Relaxed structures: MoSe2

The amount of Ca in MoSe2 was varied, by putting it in place of one Mo atom in cells of 54, 24 and 12 atoms. In each cell the atoms and the lattice relaxed.

Ca substituting for Mo in MoSe2 (P63/mmc), 5.56% Ca, spin-polarized, relaxed in r2SCAN+D3(BJ) (our DFT code):
{"group": "P-6m2", "cell": {"a": 10.03, "c": 12.91}, "sites": [["Ca", "1a", 0, 0, 0], ["Mo", "1c", "1/3", "2/3", 0], ["Mo", "1e", "2/3", "1/3", 0], ["Mo", "3k", 0.111, 0.5555, 0.5], ["Mo", "3k", 0.1111, 0.2223, 0.5], ["Mo", "3k", 0.4447, 0.2223, 0.5], ["Mo", "6l", 0.0064, 0.3441, 0], ["Se", "2g", 0, 0, 0.3727], ["Se", "2h", "1/3", "2/3", 0.373], ["Se", "2i", "2/3", "1/3", 0.3727], ["Se", "6n", 0.1137, 0.5568, 0.1297], ["Se", "6n", 0.1229, 0.2459, 0.132], ["Se", "6n", 0.4421, 0.221, 0.1254], ["Se", "12o", 0.3335, 0.0001, 0.373]]}

Ca substituting for Mo in MoSe2 (P63/mmc), 5.56% Ca, spin-polarized, relaxed in rVV10 (our DFT code):
{"group": "P-6m2", "cell": {"a": 10.193, "c": 13.022}, "sites": [["Ca", "1a", 0, 0, 0], ["Mo", "1c", "1/3", "2/3", 0], ["Mo", "1e", "2/3", "1/3", 0], ["Mo", "3k", 0.1109, 0.5554, 0.5], ["Mo", "3k", 0.1111, 0.2223, 0.5], ["Mo", "3k", 0.4447, 0.2224, 0.5], ["Mo", "6l", 0.0061, 0.3441, 0], ["Se", "2g", 0, 0, 0.3714], ["Se", "2h", "1/3", "2/3", 0.3718], ["Se", "2i", "2/3", "1/3", 0.3713], ["Se", "6n", 0.1137, 0.5568, 0.1311], ["Se", "6n", 0.1226, 0.2452, 0.1331], ["Se", "6n", 0.442, 0.221, 0.1267], ["Se", "12o", 0.3335, 0.0002, 0.3717]]}

Ca substituting for Mo in MoSe2 (P63/mmc), 12.5% Ca, spin-polarized, relaxed in r2SCAN+D3(BJ) (our DFT code):
{"group": "P-6m2", "cell": {"a": 6.765, "c": 12.871}, "sites": [["Ca", "1a", 0, 0, 0], ["Mo", "1f", "2/3", "1/3", 0.5], ["Mo", "3j", 0.0167, 0.5084, 0], ["Mo", "3k", 0.1668, 0.3335, 0.5], ["Se", "2g", 0, 0, 0.3736], ["Se", "2i", "2/3", "1/3", 0.1217], ["Se", "6n", 0.1775, 0.3549, 0.1346], ["Se", "6n", 0.5001, 0.0001, 0.3735]]}

Ca substituting for Mo in MoSe2 (P63/mmc), 12.5% Ca, spin-polarized, relaxed in rVV10 (our DFT code):
{"group": "P-6m2", "cell": {"a": 6.87, "c": 12.986}, "sites": [["Ca", "1a", 0, 0, 0], ["Mo", "1f", "2/3", "1/3", 0.5], ["Mo", "3j", 0.0156, 0.5078, 0], ["Mo", "3k", 0.1667, 0.3334, 0.5], ["Se", "2g", 0, 0, 0.3722], ["Se", "2i", "2/3", "1/3", 0.123], ["Se", "6n", 0.1769, 0.3539, 0.1358], ["Se", "6n", 0.5001, 0.0002, 0.3722]]}

Ca substituting for Mo in MoSe2 (P63/mmc), 25% Ca, relaxed in r2SCAN+D3(BJ) (our DFT code):
12
Lattice="3.3327 0 0 -1.6663 2.8862 0 0 0 26.9914" pbc="T T T"
Se 1.666 0.962 1.241
Ca 0 1.924 3.374
Se 1.666 0.962 5.507
Se 0 1.924 8.773
Mo 1.666 0.962 10.419
Se 0 1.924 12.061
Se 1.666 0.962 15.225
Mo 0 1.924 16.87
Se 1.666 0.962 18.514
Se 0 1.924 21.678
Mo 1.666 0.962 23.32
Se 0 1.924 24.966

Ca substituting for Mo in MoSe2 (P63/mmc), 25% Ca, relaxed in rVV10 (our DFT code):
12
Lattice="3.3909 0 0 -1.6955 2.9366 0 0 0 27.1674" pbc="T T T"
Se 1.695 0.979 1.238
Ca 0 1.958 3.396
Se 1.695 0.979 5.554
Se 0 1.958 8.801
Mo 1.695 0.979 10.476
Se 0 1.958 12.148
Se 1.695 0.979 15.305
Mo 0 1.958 16.98
Se 1.695 0.979 18.654
Se 0 1.958 21.811
Mo 1.695 0.979 23.483
Se 0 1.958 25.159

Ca substituting for Mo in MoSe2 (P63/mmc), 25% Ca, relaxed in LDA (GPAW):
12
Lattice="3.2705 0 0 -1.6352 2.8323 0 0 0 26.3168" pbc="T T T"
Se 1.635 0.944 1.163
Ca 0 1.888 3.29
Se 1.635 0.944 5.416
Se 0 1.888 8.516
Mo 1.635 0.944 10.164
Se 0 1.888 11.807
Se 1.635 0.944 14.802
Mo 0 1.888 16.448
Se 1.635 0.944 18.094
Se 0 1.888 21.089
Mo 1.635 0.944 22.732
Se 0 1.888 24.38

Ca substituting for Mo in MoSe2 (P63/mmc), 25% Ca, relaxed in r2SCAN+rVV10 (VASP):
12
Lattice="3.3417 0 0 -1.6709 2.894 0 0 0 27.14" pbc="T T T"
Se 1.671 0.965 1.251
Ca 0 1.929 3.393
Se 1.671 0.965 5.534
Se 0 1.929 8.815
Mo 1.671 0.965 10.464
Se 0 1.929 12.109
Se 1.671 0.965 15.315
Mo 0 1.929 16.963
Se 1.671 0.965 18.61
Se 0 1.929 21.816
Mo 1.671 0.965 23.461
Se 0 1.929 25.11
